Orthorhombic TiMoAl4 from first principles

This crystal was built from TiWAl4 (Amm2; itself made from TiAl2 by substitution) by replacing W by Mo.

VASP relaxed the cell in PBE, with PBE PAW potentials (Al, Ti_sv, Mo_sv), a 450 eV cutoff, Gaussian smearing of 0.1 eV. A copy was also relaxed with the machine-learned potential PET-MAD-S 1.6, r2SCAN (our DFT code) and LDA (our DFT code).

Computing times, on virtual CPUs of a shared Intel Xeon (Granite Rapids) server
Method | k-points | One run
PBE (VASP) | 9×10×10 | not given
LDA (our DFT code) | 9×10×10 | 32 s on 1 CPU
r2SCAN (our DFT code) | 9×10×10 | 2.2 min on 1 CPU
PET-MAD-S 1.6 | n/a | 1 s on 1 CPU
One run is the wall time to compute the 6-atom cell from scratch, at fixed geometry with those k-points, plus any analysis of its bands, orbitals and charges, which differs between methods.

The density of states is a broadened average over interpolated bands, and can be 20% or more from the value at the Fermi level itself.

Property | PBE | PET-MAD-S 1.6 | r2SCAN | LDA
Formation energy (eV/atom) | −0.300 | −0.355 | −0.336 | −0.315
Volume per atom (Å³) | 15.54 | 15.26 | 15.28 | 14.77
Bulk modulus (GPa) | n/a | 119 | n/a | n/a
Density of states at E_F (states/eV per atom) | 0.66 | n/a | 0.56 | 0.62

It has no band gap in PBE, and the states at the Fermi level are mainly Mo d and Ti d.

At 0 K, PET-MAD-S 1.6 finds no imaginary vibration in a supercell of 48 atoms.

Orthorhombic, Amm2 (No. 38), with a = 3.966 Å, b = 3.881 Å, c = 12.114 Å
Al 2a (0, 0, 0.4994), 2b (1/2, 0, 0.9982), 2b (1/2, 0, 0.6735), 2b (1/2, 0, 0.3254)
Ti 2a (0, 0, 0.1549)
Mo 2a (0, 0, 0.8486)